Relaxed structures: HgSiN2

In HgSiN2, one Si atom in 7 was replaced by Ga, Ge or In. All runs used one cell of 28 atoms, in which the atoms and the lattice relaxed.

HgSiN2 (R3m), relaxed in PBEsol (VASP):
{"group": "R3m", "cell": {"a": 3.121, "c": 17.612}, "sites": [["Hg", "3a", 0, 0, 0.4928], ["N", "3a", 0, 0, 0.3627], ["N", "3a", 0, 0, 0.9009], ["Si", "3a", 0, 0, 0.9937]]}

Ga substituting for Si in HgSiN2 (R3m), 1 in 7, relaxed in PBEsol (VASP):
{"group": "R3", "cell": {"a": 8.288, "c": 17.66}, "sites": [["Ga", "3a", 0, 0, 0.0085], ["Hg", "3a", 0, 0, 0.5059], ["Hg", "9b", 0.0497, 0.8031, 0.1751], ["Hg", "9b", 0.1429, 0.4299, 0.5074], ["N", "3a", 0, 0, 0.1124], ["N", "3a", 0, 0, 0.6366], ["N", "9b", 0.0428, 0.8052, 0.3045], ["N", "9b", 0.0478, 0.8112, 0.765], ["N", "9b", 0.1263, 0.408, 0.6356], ["N", "9b", 0.1419, 0.4288, 0.0982], ["Si", "9b", 0.0495, 0.8133, 0.6715], ["Si", "9b", 0.1391, 0.4305, 0.0048]]}

Ge substituting for Si in HgSiN2 (R3m), 1 in 7, relaxed in PBEsol (VASP):
{"group": "R3", "cell": {"a": 8.318, "c": 17.62}, "sites": [["Ge", "3a", 0, 0, 0.0103], ["Hg", "3a", 0, 0, 0.5056], ["Hg", "9b", 0.0497, 0.8025, 0.175], ["Hg", "9b", 0.141, 0.4303, 0.5062], ["N", "3a", 0, 0, 0.1093], ["N", "3a", 0, 0, 0.6366], ["N", "9b", 0.0452, 0.8076, 0.3041], ["N", "9b", 0.0464, 0.809, 0.7651], ["N", "9b", 0.1323, 0.4152, 0.6359], ["N", "9b", 0.1422, 0.4282, 0.0984], ["Si", "9b", 0.0467, 0.8114, 0.6722], ["Si", "9b", 0.1417, 0.4312, 0.0056]]}

In substituting for Si in HgSiN2 (R3m), 1 in 7, relaxed in PBEsol (VASP):
{"group": "R3", "cell": {"a": 8.354, "c": 17.731}, "sites": [["Hg", "3a", 0, 0, 0.4969], ["Hg", "9b", 0.0442, 0.2353, 0.1609], ["Hg", "9b", 0.1271, 0.7194, 0.4899], ["In", "3a", 0, 0, 0.9861], ["N", "3a", 0, 0, 0.3639], ["N", "3a", 0, 0, 0.8709], ["N", "9b", 0.0471, 0.2403, 0.5696], ["N", "9b", 0.0547, 0.274, 0.0336], ["N", "9b", 0.1362, 0.7064, 0.3614], ["N", "9b", 0.1447, 0.7163, 0.9028], ["Si", "9b", 0.0375, 0.2332, 0.6629], ["Si", "9b", 0.1492, 0.7156, 0.9963]]}
